Relaxed structures: Nb2MoSi2

In Nb2MoSi2, a fraction x of the Nb atoms was replaced by V. Every composition used one cell of 10 atoms with 4 of these sites, and the atoms and the lattice relaxed.

Nb2MoSi2 (P4/mbm), relaxed in HISS (our DFT code):
{"group": "P4/mbm", "cell": {"a": 6.532, "c": 3.514}, "sites": [["Mo", "2b", 0, 0, 0.5], ["Nb", "4g", 0.1702, 0.6702, 0], ["Si", "4h", 0.1301, 0.3699, 0.5]]}

Nb3VMo2Si4 (Amm2), relaxed in PBEsol (VASP):
{"group": "Amm2", "cell": {"a": 3.442, "b": 9.31, "c": 9.154}, "sites": [["Mo", "4e", 0.5, 0.2486, 0.2517], ["Nb", "2a", 0, 0, 0.3327], ["Nb", "4d", 0, 0.1704, 0.9969], ["Si", "2b", 0.5, 0, 0.1278], ["Si", "2b", 0.5, 0, 0.8595], ["Si", "4e", 0.5, 0.1273, 0.5074], ["V", "2a", 0, 0, 0.6679]]}

Nb3VMo2Si4 (Amm2), relaxed in HSE06 (our DFT code):
{"group": "Amm2", "cell": {"a": 3.451, "b": 9.301, "c": 9.155}, "sites": [["Mo", "4e", 0.5, 0.2492, 0.2513], ["Nb", "2a", 0, 0, 0.3321], ["Nb", "4d", 0, 0.1703, 0.9966], ["Si", "2b", 0.5, 0, 0.1283], ["Si", "2b", 0.5, 0, 0.8593], ["Si", "4e", 0.5, 0.1269, 0.5073], ["V", "2a", 0, 0, 0.6701]]}

Nb3VMo2Si4 (Amm2), relaxed in HISS (our DFT code):
{"group": "Amm2", "cell": {"a": 3.439, "b": 9.273, "c": 9.123}, "sites": [["Mo", "4e", 0.5, 0.2496, 0.2511], ["Nb", "2a", 0, 0, 0.3318], ["Nb", "4d", 0, 0.1705, 0.9966], ["Si", "2b", 0.5, 0, 0.128], ["Si", "2b", 0.5, 0, 0.8595], ["Si", "4e", 0.5, 0.1267, 0.507], ["V", "2a", 0, 0, 0.6712]]}

NbVMoSi2 (Cmmm), relaxed in PBEsol (VASP):
{"group": "Cmmm", "cell": {"a": 9.037, "b": 9.329, "c": 3.375}, "sites": [["Mo", "4f", 0.25, 0.25, 0.5], ["Nb", "4i", 0, 0.1705, 0], ["Si", "4h", 0.1385, 0, 0.5], ["Si", "4j", 0, 0.3754, 0.5], ["V", "4g", 0.1653, 0.5, 0]]}

NbVMoSi2 (Cmmm), relaxed in HSE06 (our DFT code):
{"group": "Cmmm", "cell": {"a": 9.033, "b": 9.31, "c": 3.383}, "sites": [["Mo", "4f", 0.25, 0.25, 0.5], ["Nb", "4i", 0, 0.1701, 0], ["Si", "4h", 0.139, 0, 0.5], ["Si", "4j", 0, 0.3755, 0.5], ["V", "4g", 0.1671, 0.5, 0]]}

NbVMoSi2 (Cmmm), relaxed in HISS (our DFT code):
{"group": "Cmmm", "cell": {"a": 9.0, "b": 9.288, "c": 3.365}, "sites": [["Mo", "4f", 0.25, 0.25, 0.5], ["Nb", "4i", 0, 0.1702, 0], ["Si", "4h", 0.1388, 0, 0.5], ["Si", "4j", 0, 0.3757, 0.5], ["V", "4g", 0.1675, 0.5, 0]]}

NbV3Mo2Si4 (Amm2), relaxed in PBEsol (VASP):
{"group": "Amm2", "cell": {"a": 3.296, "b": 9.065, "c": 9.211}, "sites": [["Mo", "4e", 0.5, 0.2499, 0.2484], ["Nb", "2a", 0, 0, 0.169], ["Si", "2b", 0.5, 0, 0.3782], ["Si", "2b", 0.5, 0, 0.6331], ["Si", "4e", 0.5, 0.1343, 0.9934], ["V", "2a", 0, 0, 0.8307], ["V", "4d", 0, 0.1665, 0.5027]]}

NbV3Mo2Si4 (Amm2), relaxed in HSE06 (our DFT code):
{"group": "Amm2", "cell": {"a": 3.305, "b": 9.043, "c": 9.191}, "sites": [["Mo", "4e", 0.5, 0.2494, 0.7491], ["Nb", "2a", 0, 0, 0.1689], ["Si", "2b", 0.5, 0, 0.3783], ["Si", "2b", 0.5, 0, 0.6326], ["Si", "4e", 0.5, 0.1344, 0.9938], ["V", "2a", 0, 0, 0.8296], ["V", "4d", 0, 0.1682, 0.5024]]}

NbV3Mo2Si4 (Amm2), relaxed in HISS (our DFT code):
{"group": "Amm2", "cell": {"a": 3.286, "b": 9.01, "c": 9.163}, "sites": [["Mo", "4e", 0.5, 0.2492, 0.7491], ["Nb", "2a", 0, 0, 0.1692], ["Si", "2b", 0.5, 0, 0.3787], ["Si", "2b", 0.5, 0, 0.6326], ["Si", "4e", 0.5, 0.1338, 0.9936], ["V", "2a", 0, 0, 0.8284], ["V", "4d", 0, 0.1689, 0.503]]}

V2MoSi2 (P4/mbm), relaxed in HISS (our DFT code):
{"group": "P4/mbm", "cell": {"a": 6.379, "c": 3.2}, "sites": [["Mo", "2b", 0, 0, 0.5], ["Si", "4h", 0.1302, 0.3698, 0.5], ["V", "4g", 0.1695, 0.6695, 0]]}
